NaAgFeBr4 (P2/m)

NaAgFeBr4 was derived from Li2FeBr4 (Cmmm) by replacing Li by Ag, then replacing 50% of the Ag by Na in an ordered pattern.

How was it computed?
HSE06: hybrid DFT (our DFT code), gave the structure
r2SCAN: meta-GGA DFT (our DFT code), relaxed for itself
PBEsol+SOC: plane-wave DFT (VASP), at the HSE06 geometry

Computing times, on virtual CPUs of a shared AMD EPYC server
Method | k-points | One run
HSE06 (our DFT code) | 4×4×7 | 3.6 min on 4 CPUs
r2SCAN (our DFT code) | 5×5×9 | 2.9 min on 1 CPU
PBEsol+SOC (VASP) | 5×5×9 | not given
LAK (VASP) | 5×5×9 | not given
HISS (our DFT code) | 3×3×5 | 2.8 min on 2 CPUs
PBEsol+DMFT (w2dynamics) | 8×6×6 | not given
One run is the wall time to compute the 7-atom cell from scratch, at fixed geometry with those k-points, plus any analysis of its bands, orbitals and charges, which differs between methods. Semilocal runs correct the energies, forces and stresses of HISS (our DFT code) for a coarse k-mesh, and a single run's time leaves them out. DMFT's k-points and times are for primitive cells, which can have fewer atoms, and one run covers its bands and all the iterations of its loop.

The formation energy's elemental references include the Br2 molecule. Bulk NaAgFeBr4 was computed with parallel spins. At its relaxed geometry under PBEsol, the lower of two antiparallel starts ends within 15 meV per magnetic atom, so the true order is left open.

Where are the atoms?
The crystal is monoclinic (P2/m). Its primitive cell in extended XYZ format, in Å:
7
Lattice="4.4022 -5.8232 0 4.1994 5.6758 0 0 0 4.013" pbc="T T T"
Na 2.1 2.838 0
Ag 2.201 -2.912 0
Fe 4.301 -0.074 2.006
Br 2.487 -0.105 0
Br 6.115 -0.043 0
Br 4.34 -2.691 2.006
Br 4.262 2.544 2.006

What does the calculation predict?
Property | HSE06 | r2SCAN | PBEsol+SOC
Band gap (eV) | 3.74 | 1.12 | 0.00
Formation energy (eV/atom) | −1.098 | −1.038 | n/a
Spin moment per atom (μB) | 0.57 | 0.57 | 0.57
Volume per atom (Å³) | 28.34 | 27.56 | n/a

r2SCAN-L in the program VASP has no result, as it failed a test of convergence. Dynamical mean-field theory (PBEsol+DMFT in w2dynamics; U = 7.2 eV and J = 0.82 eV on Fe d; a static U of 3 eV on Br p) describes the paramagnet at 600 K. Such results depend on U and J, and a gap is typically 0.6 eV off. The paramagnet is an insulator, whose states are 94% Fe d just below the gap and 0% just above. It has a gap of about 2.1 eV and unscreened d moments of up to 3.9 μB.

What is known of its stability?
At 0 K, HSE06 finds no imaginary vibration at the zone centre, though the machine-learned potential SevenNet-0 finds almost no stiffness against one strain. Its HSE06 energy of mixing from Ag2FeBr4 and Na2FeBr4 in the Cmmm structure is +3 meV/atom.